Relaxed structures: MgLuAlO4

Films of MgLuAlO4 with (11-20) faces were cut to different thicknesses. Each has the bulk's composition, and bare surfaces. Indices refer to the conventional cell of the ordered crystal (R3m). The in-plane lattice was held at the bulk's, and all atoms relaxed.

MgLuAlO4 (R3m), relaxed in HSE06:
{"group": "R3m", "cell": {"a": 3.359, "c": 24.706}, "sites": [["Al", "3a", 0, 0, 0.7882], ["Lu", "3a", 0, 0, 0.0038], ["Mg", "3a", 0, 0, 0.2139], ["O", "3a", 0, 0, 0.123], ["O", "3a", 0, 0, 0.2941], ["O", "3a", 0, 0, 0.7149], ["O", "3a", 0, 0, 0.8625]]}

MgLuAlO4 (R3m), relaxed in PBEsol:
{"group": "R3m", "cell": {"a": 3.349, "c": 24.773}, "sites": [["Al", "3a", 0, 0, 0.788], ["Lu", "3a", 0, 0, 0.0039], ["Mg", "3a", 0, 0, 0.2144], ["O", "3a", 0, 0, 0.1226], ["O", "3a", 0, 0, 0.2945], ["O", "3a", 0, 0, 0.7145], ["O", "3a", 0, 0, 0.8625]]}

MgLuAlO4 (R3m), relaxed in r2SCAN+D3(BJ):
{"group": "R3m", "cell": {"a": 3.34, "c": 24.68}, "sites": [["Al", "3a", 0, 0, 0.7882], ["Lu", "3a", 0, 0, 0.0036], ["Mg", "3a", 0, 0, 0.2141], ["O", "3a", 0, 0, 0.1229], ["O", "3a", 0, 0, 0.294], ["O", "3a", 0, 0, 0.7148], ["O", "3a", 0, 0, 0.8627]]}

The (11-20) surface of MgLuAlO4 (R3m), 5.0 Å film, relaxed in HSE06:
21
Lattice="8.4607 -0.0107 0 -1.3263 5.6645 0 0 0 16.3488" pbc="T T F"
O 0.96 1.226 6.406
O 4.344 1.952 6.452
O 6.422 4.264 6.532
Lu -0.372 2.953 6.561
Mg 4.519 3.881 6.593
Al 2.604 1.783 6.714
O 2.254 3.558 6.67
O 2.904 0.694 8.174
Mg 5.155 1.247 8.174
O 7.172 1.784 8.174
O 0.245 4.128 8.174
Al 2.082 4.551 8.174
O 3.93 4.948 8.174
Lu 7.094 5.622 8.174
Al 2.604 1.783 9.635
O 2.254 3.558 9.679
Lu -0.372 2.953 9.788
Mg 4.519 3.881 9.756
O 6.422 4.264 9.816
O 0.96 1.226 9.943
O 4.344 1.952 9.897

The (11-20) surface of MgLuAlO4 (R3m), 5.0 Å film, relaxed in PBEsol:
21
Lattice="8.481 0 0 -1.3223 5.6476 0 0 0 16.3488" pbc="T T F"
O 0.949 1.206 6.424
O 4.353 1.95 6.44
O 6.459 4.257 6.54
Lu -0.349 2.952 6.576
Mg 4.55 3.88 6.584
Al 2.603 1.776 6.711
O 2.232 3.554 6.654
O 2.922 0.693 8.174
Mg 5.173 1.261 8.174
O 7.202 1.801 8.174
O 0.247 4.135 8.174
Al 2.091 4.541 8.174
O 3.948 4.931 8.174
Lu 7.109 5.617 8.174
Al 2.603 1.776 9.637
O 2.232 3.554 9.695
Lu -0.349 2.952 9.773
Mg 4.55 3.88 9.765
O 6.459 4.257 9.808
O 0.949 1.206 9.925
O 4.353 1.95 9.909

The (11-20) surface of MgLuAlO4 (R3m), 5.0 Å film, relaxed in r2SCAN:
21
Lattice="8.4745 -0.0024 0 -1.3229 5.6499 0 0 0 16.3488" pbc="T T F"
O 0.96 1.213 6.418
O 4.353 1.95 6.446
O 6.438 4.259 6.536
Lu -0.362 2.95 6.567
Mg 4.531 3.882 6.583
Al 2.609 1.776 6.711
O 2.252 3.552 6.668
O 2.92 0.697 8.174
Mg 5.167 1.254 8.174
O 7.185 1.794 8.174
O 0.249 4.128 8.174
Al 2.089 4.546 8.174
O 3.944 4.936 8.174
Lu 7.1 5.615 8.174
Al 2.609 1.776 9.638
O 2.252 3.552 9.681
Lu -0.362 2.95 9.782
Mg 4.531 3.882 9.766
O 6.438 4.259 9.813
O 0.96 1.213 9.931
O 4.353 1.95 9.903

The (11-20) surface of MgLuAlO4 (R3m), 5.0 Å film, relaxed in r2SCAN+D3(BJ):
21
Lattice="8.4495 -0.0021 0 -1.3188 5.6326 0 0 0 16.3488" pbc="T T F"
O 0.956 1.204 6.416
O 4.345 1.939 6.438
O 6.417 4.248 6.531
Lu -0.359 2.943 6.564
Mg 4.513 3.871 6.578
Al 2.603 1.766 6.708
O 2.246 3.543 6.665
O 2.917 0.699 8.174
Mg 5.152 1.253 8.174
O 7.162 1.794 8.174
O 0.248 4.119 8.174
Al 2.084 4.534 8.174
O 3.938 4.92 8.174
Lu 7.067 5.595 8.174
Al 2.603 1.766 9.641
O 2.246 3.543 9.683
Lu -0.359 2.943 9.784
Mg 4.513 3.871 9.771
O 6.417 4.248 9.818
O 0.956 1.204 9.933
O 4.345 1.939 9.91

The (11-20) surface of MgLuAlO4 (R3m), 6.7 Å film, relaxed in HSE06:
28
Lattice="8.4607 -0.0107 0 -1.3263 5.6645 0 0 0 18.0232" pbc="T T F"
O 0.993 1.159 6.427
O 4.292 1.961 6.397
O 6.461 4.229 6.502
Mg 4.574 3.853 6.618
Lu -0.272 2.984 6.665
O 2.13 3.502 6.75
Al 2.598 1.762 6.776
Lu 8.4 -0.008 8.006
O 7.09 1.753 8.046
Mg 5.156 1.228 8.056
Al 2.045 4.527 8.211
O 3.919 4.909 8.168
O 3.015 0.722 8.262
O 0.217 4.167 8.333
O 0.881 1.335 9.69
Al 2.708 1.695 9.812
O 2.351 3.554 9.762
O 4.582 2.077 9.856
Lu 7.737 2.824 10.017
Mg 4.493 4.061 9.967
O 6.427 4.585 9.977
Al 1.935 4.594 11.247
O 2.793 0.67 11.274
Lu 0.391 0.151 11.358
Mg 5.238 1.021 11.405
O 7.124 1.396 11.521
O 0.33 3.991 11.596
O 3.629 4.793 11.626

The (11-20) surface of MgLuAlO4 (R3m), 6.7 Å film, relaxed in PBEsol:
28
Lattice="8.481 0 0 -1.3223 5.6476 0 0 0 18.0232" pbc="T T F"
O 0.982 1.144 6.445
O 4.302 1.961 6.388
O 6.503 4.222 6.508
Mg 4.609 3.853 6.605
Lu -0.258 2.977 6.695
O 2.108 3.502 6.732
Al 2.598 1.76 6.775
Lu 8.412 0 8.007
Mg 5.173 1.237 8.058
O 7.113 1.761 8.056
Al 2.054 4.519 8.207
O 3.941 4.894 8.156
O 3.032 0.723 8.265
O 0.218 4.161 8.354
O 0.879 1.337 9.669
Al 2.715 1.695 9.816
O 2.371 3.547 9.759
O 4.602 2.07 9.867
Lu 7.751 2.824 10.016
Mg 4.512 4.061 9.966
O 6.451 4.585 9.967
Al 1.937 4.584 11.248
Lu 0.403 0.153 11.328
O 2.769 0.678 11.291
Mg 5.27 1.029 11.419
O 7.164 1.398 11.515
O 0.321 3.968 11.578
O 3.641 4.785 11.636

The (11-20) surface of MgLuAlO4 (R3m), 6.7 Å film, relaxed in r2SCAN:
28
Lattice="8.4745 -0.0024 0 -1.3229 5.6499 0 0 0 18.0232" pbc="T T F"
O 0.994 1.149 6.439
O 4.302 1.957 6.393
O 6.477 4.222 6.505
Mg 4.583 3.853 6.607
Lu -0.267 2.978 6.678
O 2.134 3.498 6.748
Al 2.604 1.756 6.775
Lu 7.081 5.647 8.006
Mg 5.168 1.234 8.058
O 7.102 1.759 8.051
Al 2.053 4.522 8.211
O 3.936 4.901 8.166
O 3.026 0.725 8.264
O 0.221 4.161 8.341
O 0.882 1.336 9.682
Al 2.714 1.697 9.812
O 2.364 3.55 9.759
O 4.597 2.076 9.857
Lu 7.742 2.822 10.017
Mg 4.507 4.059 9.966
O 6.441 4.584 9.972
Al 1.943 4.581 11.248
Lu 0.395 0.153 11.345
O 2.795 0.673 11.275
Mg 5.245 1.028 11.416
O 7.139 1.397 11.518
O 0.332 3.974 11.584
O 3.64 4.782 11.63

The (11-20) surface of MgLuAlO4 (R3m), 6.7 Å film, relaxed in r2SCAN+D3(BJ):
28
Lattice="8.4495 -0.0021 0 -1.3188 5.6326 0 0 0 18.0232" pbc="T T F"
O 0.989 1.142 6.438
O 4.294 1.942 6.387
O 6.452 4.21 6.503
Mg 4.558 3.842 6.604
Lu -0.268 2.97 6.674
O 2.139 3.492 6.745
Al 2.599 1.747 6.773
Lu 7.053 5.627 8.009
Mg 5.154 1.233 8.058
O 7.08 1.758 8.051
Al 2.049 4.51 8.212
O 3.931 4.887 8.17
O 3.018 0.725 8.265
O 0.221 4.146 8.34
O 0.881 1.33 9.684
Al 2.708 1.694 9.811
O 2.359 3.541 9.758
O 4.59 2.071 9.853
Lu 7.712 2.811 10.014
Mg 4.494 4.05 9.965
O 6.421 4.575 9.972
Al 1.939 4.563 11.25
Lu 0.392 0.154 11.349
O 2.798 0.675 11.278
Mg 5.218 1.026 11.419
O 7.112 1.394 11.521
O 0.33 3.959 11.585
O 3.635 4.759 11.636

The (11-20) surface of MgLuAlO4 (R3m), 8.4 Å film, relaxed in HSE06:
35
Lattice="8.4607 -0.0107 0 -1.3263 5.6645 0 0 0 19.6976" pbc="T T F"
O 1.019 1.144 6.384
O 4.295 1.972 6.441
O 6.505 4.243 6.525
Lu -0.246 2.971 6.604
Mg 4.628 3.861 6.628
Al 2.6 1.763 6.788
O 2.091 3.483 6.765
O 7.109 1.715 7.991
Lu 0.045 0.017 8.059
Mg 5.156 1.212 8.072
O 3.858 4.906 8.114
Al 2.033 4.501 8.244
O 2.942 0.703 8.297
O 0.23 4.095 8.331
O 0.861 1.326 9.849
Al 2.67 1.665 9.849
O 4.588 2.07 9.849
Lu 7.664 2.822 9.849
O 2.399 3.577 9.849
Mg 4.467 4.077 9.849
O 6.346 4.59 9.849
O 2.942 0.703 11.401
O 0.23 4.095 11.367
Al 2.033 4.501 11.453
Lu 0.045 0.017 11.639
Mg 5.156 1.212 11.625
O 3.858 4.906 11.584
O 7.109 1.715 11.706
Al 2.6 1.763 12.909
O 2.091 3.483 12.933
Lu -0.246 2.971 13.094
Mg 4.628 3.861 13.07
O 6.505 4.243 13.172
O 1.019 1.144 13.313
O 4.295 1.972 13.256

The (11-20) surface of MgLuAlO4 (R3m), 8.4 Å film, relaxed in PBEsol:
35
Lattice="8.481 0 0 -1.3223 5.6476 0 0 0 19.6976" pbc="T T F"
O 1.008 1.132 6.396
O 4.305 1.975 6.434
O 6.548 4.243 6.546
Lu -0.236 2.962 6.634
Mg 4.665 3.864 6.624
O 2.07 3.487 6.746
Al 2.6 1.764 6.783
O 7.134 1.715 7.997
Lu 0.058 0.02 8.071
Mg 5.176 1.218 8.07
O 3.872 4.893 8.107
Al 2.039 4.491 8.244
O 2.945 0.702 8.297
O 0.232 4.075 8.358
O 0.853 1.326 9.849
Al 2.671 1.668 9.849
O 4.615 2.065 9.849
Lu 7.661 2.815 9.849
O 2.419 3.568 9.849
Mg 4.49 4.075 9.849
O 6.372 4.593 9.849
O 0.232 4.075 11.34
O 2.945 0.702 11.401
Al 2.039 4.491 11.454
Lu 0.058 0.02 11.627
Mg 5.176 1.218 11.628
O 3.872 4.893 11.59
O 7.134 1.715 11.701
Al 2.6 1.764 12.914
O 2.07 3.487 12.951
Lu -0.236 2.962 13.064
Mg 4.665 3.864 13.073
O 6.548 4.243 13.152
O 1.008 1.132 13.301
O 4.305 1.975 13.264

The (11-20) surface of MgLuAlO4 (R3m), 8.4 Å film, relaxed in r2SCAN:
35
Lattice="8.4745 -0.0024 0 -1.3229 5.6499 0 0 0 19.6976" pbc="T T F"
O 1.021 1.134 6.393
O 4.304 1.971 6.44
O 6.523 4.239 6.537
Lu -0.241 2.964 6.618
Mg 4.64 3.863 6.622
Al 2.606 1.759 6.787
O 2.092 3.48 6.764
O 7.121 1.716 7.992
Lu 0.047 0.018 8.064
Mg 5.169 1.216 8.073
O 3.869 4.897 8.115
Al 2.039 4.495 8.247
O 2.948 0.706 8.3
O 0.234 4.083 8.344
O 0.859 1.326 9.849
Al 2.672 1.667 9.849
O 4.609 2.069 9.849
Lu 7.663 2.817 9.849
O 2.412 3.57 9.849
Mg 4.482 4.075 9.849
O 6.359 4.591 9.849
O 2.948 0.706 11.397
O 0.234 4.083 11.353
Al 2.039 4.495 11.45
Lu 0.047 0.018 11.633
Mg 5.169 1.216 11.625
O 3.869 4.897 11.583
O 7.121 1.716 11.705
Al 2.606 1.759 12.911
O 2.092 3.48 12.934
Lu -0.241 2.964 13.08
Mg 4.64 3.863 13.075
O 6.523 4.239 13.161
O 1.021 1.134 13.305
O 4.304 1.971 13.257

The (11-20) surface of MgLuAlO4 (R3m), 8.4 Å film, relaxed in r2SCAN+D3(BJ):
35
Lattice="8.4495 -0.0021 0 -1.3188 5.6326 0 0 0 19.6976" pbc="T T F"
O 1.017 1.127 6.392
O 4.297 1.957 6.437
O 6.498 4.228 6.537
Lu -0.243 2.957 6.616
Mg 4.616 3.853 6.621
Al 2.6 1.75 6.786
O 2.095 3.474 6.762
O 7.099 1.713 7.992
Lu 0.043 0.017 8.067
Mg 5.155 1.214 8.076
O 3.862 4.883 8.121
Al 2.035 4.482 8.25
O 2.94 0.706 8.302
O 0.235 4.068 8.345
O 0.855 1.32 9.849
Al 2.664 1.664 9.849
O 4.602 2.064 9.849
Lu 7.636 2.807 9.849
O 2.405 3.558 9.849
Mg 4.47 4.063 9.849
O 6.341 4.58 9.849
O 2.94 0.706 11.395
O 0.235 4.068 11.353
Al 2.035 4.482 11.448
Lu 0.043 0.017 11.631
Mg 5.155 1.214 11.622
O 3.862 4.883 11.577
O 7.099 1.713 11.705
Al 2.6 1.75 12.911
O 2.095 3.474 12.936
Lu -0.243 2.957 13.081
Mg 4.616 3.853 13.077
O 6.498 4.228 13.161
O 1.017 1.127 13.306
O 4.297 1.957 13.261
